Relaxed structures: Ba3Sr2Ca

Films of Ba3Sr2Ca with (100) faces were cut to different thicknesses. Each has the bulk's composition, and bare surfaces. Indices refer to the conventional cell of the ordered crystal (Cmmm). The in-plane lattice was held at the bulk's, and all atoms relaxed.

The (100) surface of Ba3Sr2Ca (Cmmm), 6.6 Å film, relaxed in r2SCAN:
12
Lattice="4.9786 0 0 0 20.3411 0 0 0 16.3134" pbc="T T F"
Ba 0 10.171 5.329
Ba 2.489 6.512 5.947
Ba 2.489 13.829 5.947
Sr 0 3.104 7.12
Sr 0 17.238 7.12
Ca 2.489 0 7.944
Ca 2.489 10.171 8.369
Sr 0 7.067 9.194
Sr 0 13.274 9.194
Ba 2.489 3.658 10.366
Ba 2.489 16.683 10.366
Ba 0 0 10.984

The (100) surface of Ba3Sr2Ca (Cmmm), 6.6 Å film, relaxed in PBEsol:
12
Lattice="4.7853 0 0 0 19.835 0 0 0 16.3134" pbc="T T F"
Ba 0 9.917 5.577
Ba 2.393 6.407 6.068
Ba 2.393 13.427 6.068
Sr 0 3.073 7.038
Sr 0 16.762 7.038
Ca 2.393 0 7.744
Ca 2.393 9.917 8.569
Sr 0 6.844 9.275
Sr 0 12.991 9.275
Ba 2.393 3.51 10.245
Ba 2.393 16.325 10.245
Ba 0 0 10.737

The (100) surface of Ba3Sr2Ca (Cmmm), 9.9 Å film, relaxed in r2SCAN:
18
Lattice="4.9786 0 0 0 20.3411 0 0 0 19.6269" pbc="T T F"
Ba 2.489 6.71 6.418
Ba 2.489 13.631 6.418
Sr 0 3.205 6.459
Sr 0 17.136 6.459
Ba 0 10.171 6.598
Ca 2.489 0 6.74
Ba 0 0 9.813
Ba 2.489 3.289 9.813
Sr 0 6.812 9.813
Ca 2.489 10.171 9.813
Sr 0 13.529 9.813
Ba 2.489 17.052 9.813
Ca 2.489 0 12.887
Ba 0 10.171 13.029
Sr 0 3.205 13.168
Ba 2.489 6.71 13.209
Ba 2.489 13.631 13.209
Sr 0 17.136 13.168

The (100) surface of Ba3Sr2Ca (Cmmm), 9.9 Å film, relaxed in PBEsol:
18
Lattice="4.7853 0 0 0 19.835 0 0 0 19.6269" pbc="T T F"
Sr 0 3.118 6.521
Ba 2.393 6.511 6.486
Ba 2.393 13.324 6.486
Sr 0 16.717 6.521
Ba 0 9.917 6.671
Ca 2.393 0 6.805
Ba 0 0 9.813
Ba 2.393 3.24 9.813
Sr 0 6.669 9.813
Ca 2.393 9.917 9.813
Sr 0 13.166 9.813
Ba 2.393 16.595 9.813
Ca 2.393 0 12.822
Ba 0 9.917 12.956
Sr 0 3.118 13.106
Ba 2.393 6.511 13.141
Ba 2.393 13.324 13.141
Sr 0 16.717 13.106

The (100) surface of Ba3Sr2Ca (Cmmm), 13.3 Å film, relaxed in r2SCAN:
24
Lattice="4.9786 0 0 0 20.3411 0 0 0 22.9403" pbc="T T F"
Ba 2.489 6.65 6.177
Ba 0 10.171 6.248
Ba 2.489 13.691 6.177
Sr 0 3.162 6.584
Sr 0 17.179 6.584
Ca 2.489 0 7.053
Sr 0 6.835 9.549
Ca 2.489 10.171 9.48
Sr 0 13.506 9.549
Ba 2.489 3.334 9.903
Ba 2.489 17.007 9.903
Ba 0 0 10.156
Ba 0 10.171 12.784
Ba 2.489 6.836 13.037
Ba 2.489 13.505 13.037
Sr 0 3.336 13.391
Sr 0 17.006 13.391
Ca 2.489 0 13.46
Ca 2.489 10.171 15.888
Sr 0 7.009 16.356
Sr 0 13.332 16.356
Ba 0 0 16.692
Ba 2.489 3.521 16.763
Ba 2.489 16.82 16.763

The (100) surface of Ba3Sr2Ca (Cmmm), 13.3 Å film, relaxed in PBEsol:
24
Lattice="4.7853 0 0 0 19.835 0 0 0 22.9403" pbc="T T F"
Ba 2.393 6.469 6.299
Ba 2.393 13.366 6.299
Ba 0 9.917 6.413
Sr 0 3.086 6.656
Sr 0 16.749 6.656
Ca 2.393 0 7.143
Sr 0 6.68 9.612
Ca 2.393 9.917 9.57
Sr 0 13.155 9.612
Ba 2.393 3.27 9.92
Ba 2.393 16.565 9.92
Ba 0 0 10.171
Ba 0 9.917 12.769
Ba 2.393 6.647 13.021
Ba 2.393 13.188 13.021
Sr 0 3.237 13.328
Sr 0 16.598 13.328
Ca 2.393 0 13.37
Ca 2.393 9.917 15.797
Sr 0 6.831 16.284
Sr 0 13.003 16.284
Ba 0 0 16.527
Ba 2.393 3.449 16.642
Ba 2.393 16.386 16.642

The (100) surface of Ba3Sr2Ca (Cmmm), 16.6 Å film, relaxed in r2SCAN:
30
Lattice="4.9786 0 0 0 20.3411 0 0 0 26.2538" pbc="T T F"
Ba 2.489 6.653 6.239
Ba 2.489 13.688 6.239
Sr 0 3.152 6.347
Sr 0 17.189 6.347
Ba 0 10.171 6.552
Ca 2.489 0 6.763
Ba 2.489 3.341 9.683
Sr 0 6.843 9.672
Sr 0 13.498 9.672
Ba 2.489 17 9.683
Ca 2.489 10.171 9.807
Ba 0 0 9.87
Ca 2.489 0 13.127
Sr 0 3.337 13.127
Ba 2.489 6.831 13.127
Ba 0 10.171 13.127
Ba 2.489 13.51 13.127
Sr 0 17.004 13.127
Ba 0 0 16.384
Ca 2.489 10.171 16.447
Ba 2.489 3.341 16.571
Sr 0 6.843 16.582
Sr 0 13.498 16.582
Ba 2.489 17 16.571
Ca 2.489 0 19.491
Ba 0 10.171 19.702
Sr 0 3.152 19.907
Sr 0 17.189 19.907
Ba 2.489 6.653 20.014
Ba 2.489 13.688 20.014

The (100) surface of Ba3Sr2Ca (Cmmm), 16.6 Å film, relaxed in PBEsol:
30
Lattice="4.7853 0 0 0 19.835 0 0 0 26.2538" pbc="T T F"
Ba 2.393 6.477 6.416
Ba 2.393 13.358 6.416
Sr 0 3.082 6.484
Sr 0 16.753 6.484
Ba 0 9.917 6.734
Ca 2.393 0 6.929
Ba 2.393 3.278 9.756
Sr 0 6.686 9.763
Sr 0 13.149 9.763
Ba 2.393 16.557 9.756
Ca 2.393 9.917 9.913
Ba 0 0 9.962
Ca 2.393 0 13.127
Sr 0 3.231 13.127
Ba 2.393 6.632 13.127
Ba 0 9.917 13.127
Ba 2.393 13.202 13.127
Sr 0 16.604 13.127
Ba 0 0 16.292
Ca 2.393 9.917 16.34
Ba 2.393 3.278 16.498
Sr 0 6.686 16.491
Sr 0 13.149 16.491
Ba 2.393 16.557 16.498
Ca 2.393 0 19.325
Ba 0 9.917 19.519
Sr 0 3.082 19.77
Ba 2.393 6.477 19.837
Ba 2.393 13.358 19.837
Sr 0 16.753 19.77
